Relaxed structures: CoNiGe2Si2

In CoNiGe2Si2, every Co atom was replaced by Pd or Pt. Each began in the structure of CoNiGe2Si2, and the atoms and the lattice relaxed within its symmetry.

CoNiGe2Si2 (R-3m), relaxed in HISS:
{"group": "R-3m", "cell": {"a": 3.825, "c": 18.931}, "sites": [["Co", "3a", 0, 0, 0], ["Ge", "6c", 0, 0, 0.1213], ["Ni", "3b", 0, 0, 0.5], ["Si", "6c", 0, 0, 0.3706]]}

PdNiGe2Si2 (R-3m), relaxed in PBEsol:
{"group": "R-3m", "cell": {"a": 4.037, "c": 19.807}, "sites": [["Ge", "6c", 0, 0, 0.128], ["Ni", "3b", 0, 0, 0.5], ["Pd", "3a", 0, 0, 0], ["Si", "6c", 0, 0, 0.3787]]}

PdNiGe2Si2 (R-3m), relaxed in HISS:
{"group": "R-3m", "cell": {"a": 4.026, "c": 19.649}, "sites": [["Ge", "6c", 0, 0, 0.1283], ["Ni", "3b", 0, 0, 0.5], ["Pd", "3a", 0, 0, 0], ["Si", "6c", 0, 0, 0.3781]]}

PtNiGe2Si2 (R-3m), relaxed in PBEsol:
{"group": "R-3m", "cell": {"a": 4.043, "c": 19.858}, "sites": [["Ge", "6c", 0, 0, 0.1289], ["Ni", "3b", 0, 0, 0.5], ["Pt", "3a", 0, 0, 0], ["Si", "6c", 0, 0, 0.3789]]}

PtNiGe2Si2 (R-3m), relaxed in HSE06:
{"group": "R-3m", "cell": {"a": 4.047, "c": 19.805}, "sites": [["Ge", "6c", 0, 0, 0.1288], ["Ni", "3b", 0, 0, 0.5], ["Pt", "3a", 0, 0, 0], ["Si", "6c", 0, 0, 0.3783]]}

PtNiGe2Si2 (R-3m), relaxed in HISS:
{"group": "R-3m", "cell": {"a": 4.023, "c": 19.705}, "sites": [["Ge", "6c", 0, 0, 0.1287], ["Ni", "3b", 0, 0, 0.5], ["Pt", "3a", 0, 0, 0], ["Si", "6c", 0, 0, 0.3785]]}

PdNiGe2Si2 (R-3m), held on the lattice of CoNiGe2Si2, relaxed in r2SCAN:
{"group": "R-3m", "cell": {"a": 3.863, "c": 19.138}, "sites": [["Ge", "6c", 0, 0, 0.1276], ["Ni", "3b", 0, 0, 0.5], ["Pd", "3a", 0, 0, 0], ["Si", "6c", 0, 0, 0.3794]]}

PdNiGe2Si2 (R-3m), held on the lattice of CoNiGe2Si2, relaxed in PBEsol:
{"group": "R-3m", "cell": {"a": 3.861, "c": 19.114}, "sites": [["Ge", "6c", 0, 0, 0.1277], ["Ni", "3b", 0, 0, 0.5], ["Pd", "3a", 0, 0, 0], ["Si", "6c", 0, 0, 0.3793]]}

PdNiGe2Si2 (R-3m), held on the lattice of CoNiGe2Si2, relaxed in HISS:
{"group": "R-3m", "cell": {"a": 3.825, "c": 18.927}, "sites": [["Ge", "6c", 0, 0, 0.1277], ["Ni", "3b", 0, 0, 0.5], ["Pd", "3a", 0, 0, 0], ["Si", "6c", 0, 0, 0.3792]]}
